Crystal record: IrCo2Pt (C2/m)

The starting structure is that of IrCo (R-3m), with half of the Ir replaced by Pt in one ordered arrangement.

How was it computed?
VASP relaxed the cell in PBEsol, with PBE PAW potentials (Co, Ir, Pt), a 450 eV cutoff, Gaussian smearing of 0.1 eV. A copy was also relaxed with the machine-learned potential PET-OMat-S.

Computing times, on virtual CPUs of a shared server
Method | k-points | One run
PBEsol (VASP) | 14×14×8 | 3.2 min on 4 CPUs
PET-OMat-S | n/a | under 1 s on 1 CPU
One run is the wall time to compute the 4-atom cell from scratch, at fixed geometry with those k-points, plus any analysis of its bands, orbitals and charges, which differs between methods.

The density of states is a broadened average over interpolated bands, and can be 20% or more from the value at the Fermi level itself. The Fermi velocity is from interpolated bands, which at times puts it 10 to 20% too low. Bulk IrCo2Pt was computed with parallel spins. At its relaxed geometry under PBEsol, the lower of two antiparallel starts ends within 15 meV per magnetic atom, so the true order is left open. The k-mesh alone can make changes of about 3% in the density of states, so its trend here is hardly resolved.

Where are the atoms?
{"space_group": "C2/m (No. 12)", "abc_angstrom": [8.545, 2.646, 4.602], "angles": [90, 100.34, 90], "sites": [["Co", "4i", 0.2482, 0, 0.237], ["Ir", "2b", 0, 0.5, 0], ["Pt", "2c", 0, 0, 0.5]]}

What is known of its stability?
At 0 K, PET-OMat-S finds no imaginary vibration in a supercell of 32 atoms. In PBEsol it is unstable against its elements.

What does the calculation predict?
Property | PBEsol | PET-OMat-S
Formation energy (eV/atom) | 0.038 | 0.017
Spin moment per atom (μB) | 0.99 | n/a
Volume per atom (Å³) | 12.79 | 13.31
Bulk modulus (GPa) | n/a | 183
Density of states at E_F (states/eV per atom) | 1.28 | n/a
Mean Fermi velocity (10⁵ m/s) | 3.1 | n/a

It has no band gap in PBEsol, and the states at the Fermi level are mainly Co d and Ir d.